Cubic Ti8Mn4Be3Os from first principles

Ti8Mn4Be3Os was built from Ti2MnOs (Fm-3m) by replacing 75% of the Os by Be in an ordered pattern.

We optimised the atoms and lattice with plane-wave PBE, keeping the symmetry. For comparison we relaxed it with the machine-learned potential PET-OMat-S.

Computing times, on virtual CPUs of a shared Intel Xeon (Granite Rapids) server
Method | k-points | One run
PBE | 5×5×5 | 41 s on 1 CPU
PET-OMat-S | n/a | under 1 s on 1 CPU
One run is the wall time to compute the 16-atom cell from scratch, at fixed geometry with those k-points, plus any analysis of its bands, orbitals and charges, which differs between methods.

The density of states is a broadened average over interpolated bands, and can be 20% or more from the value at the Fermi level itself. The properties listed below are for a state with no moment on Mn. The formation energy's elemental references include antiferromagnetic fcc Mn.

The crystal is cubic (Pm-3m). Its primitive cell in fractional coordinates:
a, b, c = 5.979, 5.979, 5.979 Å; α, β, γ = 90°, 90°, 90°
Ti 0.2489 0.7489 0.7511
Ti 0.2489 0.2511 0.2489
Ti 0.7511 0.7489 0.2489
Ti 0.7511 0.2511 0.7511
Ti 0.7511 0.2511 0.2489
Ti 0.7511 0.7489 0.7511
Ti 0.2489 0.2511 0.7511
Ti 0.2489 0.7489 0.2489
Mn 0.5 0.5 0.5
Mn 0.5 0 0
Mn 0 0.5 0
Mn 0 0 0.5
Be 0 0 0
Be 0 0.5 0.5
Be 0.5 0.5 0
Os 0.5 0 0.5

At 0 K, PET-OMat-S finds no imaginary vibration at the zone centre. Its PBE energy of mixing from Ti2MnOs and Ti2MnBe in the Fm-3m structure is +14 meV/atom.

Property | PBE | PET-OMat-S
Formation energy (eV/atom) | −0.268 | −0.296
Volume per atom (Å³) | 13.36 | 13.33
Bulk modulus (GPa) | 165 | 155
Density of states within 0.4 eV of E_F (states/eV per atom) | 0.73 | n/a
Shear modulus (GPa) | 57 | 65
Debye temperature from elasticity (K) | 420 | 448

It has no band gap in PBE, and the states at the Fermi level are mainly Ti d and Mn d.